KScHf2O6 (Pmm2)

This crystal was modelled from KScTi2O6 (Pmm2; itself made from BaTiO3 by substitution) by replacing Ti by Hf.

We optimised the atoms and lattice with plane-wave PBE in VASP, keeping the symmetry. We then ran mBJ (VASP) on the result. For comparison we relaxed it with the machine-learned potential MACE-MPA-0.

Computing times, on virtual CPUs of a shared server
Method | k-points | One run
PBE (VASP) | 7×3×5 | 4.3 min on 1 CPU
mBJ (VASP) | 7×3×5 | 4.5 min on 4 CPUs
MACE-MPA-0 | n/a | under 1 s on 1 CPU
One run is the wall time to compute the 10-atom cell from scratch, at fixed geometry with those k-points, plus any analysis of its bands, orbitals and charges, which differs between methods.

A machine-learned potential finds that this structure, once disturbed, distorts and gains at least 52 meV per atom.

Band gap (eV): PBE gives 3.63, mBJ gives 4.74
Formation energy (eV/atom): PBE gives −3.121, MACE-MPA-0 gives −3.272
Volume per atom (Å³): PBE gives 14.47, MACE-MPA-0 gives 14.46
Harmonic-mean electron mass (m_e): PBE gives 0.831

In PBE the gap is indirect; the valence edge is mainly O p.

At 0 K, MACE-MPA-0 finds it unstable, with imaginary vibration at the zone centre (down to 144i cm⁻¹).

{"space_group": "Pmm2 (No. 25)", "abc_angstrom": [3.65, 7.905, 5.013], "angles": [90, 90, 90], "sites": [["O", "2h", 0.5, 0.233, 0.0343], ["O", "1a", 0, 0, 0.0314], ["O", "2g", 0, 0.1795, 0.49], ["O", "1b", 0, 0.5, 0.8418], ["K", "1d", 0.5, 0.5, 0.3684], ["Sc", "1c", 0.5, 0, 0.2675], ["Hf", "2g", 0, 0.2434, 0.8612]]}

Hf has 5 O at 1.93 to 2.11 Å; Sc has 8 O at 2.18 to 2.57 Å.